MnAl2SnO6 (R3)

This crystal was built from MnTl2SnO6 (R3) by replacing Tl by Al.

Structure relaxed by PBEsol in a DFT program. Relaxed separately: the hybrid HSE06 and the machine-learned potential SevenNet-l3i5.

Computing times, on virtual CPUs of a shared Intel Xeon server
Method | k-points | One run
PBEsol | 7×7×7 | 2.9 min on 1 CPU
r2SCAN | 7×7×7 | 2.1 min on 1 CPU
HSE06 | 7×7×7 | 2.4 min on 8 CPUs
HISS | 7×7×7 | 2.3 min on 8 CPUs
SevenNet-l3i5 | n/a | 1 s on 1 CPU
PBEsol+DMFT (w2dynamics) | 8×8×8 | not given
One run is the wall time to compute the 10-atom cell from scratch, at fixed geometry with those k-points, plus any analysis of its bands, orbitals and charges, which differs between methods. DMFT's k-points and times are for primitive cells, which can have fewer atoms, and one run covers its bands and all the iterations of its loop.

The formation energy's elemental references include antiferromagnetic fcc Mn. Bulk MnAl2SnO6 was computed with parallel spins. At its relaxed geometry under PBEsol, the lower of two antiparallel starts ends within 15 meV per magnetic atom, so the true order is left open.

{"space_group": "R3 (No. 146, hexagonal axes)", "abc_angstrom": [5.076, 5.076, 13.387], "angles": [90, 90, 120], "sites": [["O", "9b", 0.0384, 0.3224, 0.1105], ["O", "9b", 0.015, 0.6155, 0.279], ["Mn", "3a", 0, 0, 0.2383], ["Sn", "3a", 0, 0, 0.7254], ["Al", "3a", 0, 0, 0.0153], ["Al", "3a", 0, 0, 0.5152]]}

Mn has 6 O at 2.06 to 2.31 Å; Al has 6 O at 1.87 to 2.01 Å; Sn has 6 O at 2.04 to 2.13 Å.

Property | PBEsol | HSE06 | SevenNet-l3i5
Band gap (eV) | 0.43 | 3.05 | n/a
Formation energy (eV/atom) | −2.265 | −2.406 | n/a
Spin moment per atom (μB) | 0.50 | 0.50 | n/a
Volume per atom (Å³) | 9.96 | 9.93 | 10.36
Bulk modulus (GPa) | 189 | n/a | 172
Harmonic-mean electron mass (m_e) | 0.348 | 0.369 | n/a

In PBEsol the valence edge is mainly Mn d and O p; the conduction edge is mainly Sn s, O s and O p. The hybrid HISS in a DFT program disagrees on the band gap, giving 4.33 eV. Dynamical mean-field theory (PBEsol+DMFT in w2dynamics; U = 6.8 eV and J = 0.76 eV on Mn d; a static U of 8 eV on O p) describes the paramagnet at 600 K. Such results depend on U and J, and a gap is typically 0.6 eV off. The paramagnet is an insulator, whose gap is set by a wide band with few states. It has a gap of about 2.9 eV and unscreened d moments of up to 4.8 μB.

At 0 K, PBEsol finds no imaginary vibration at the zone centre.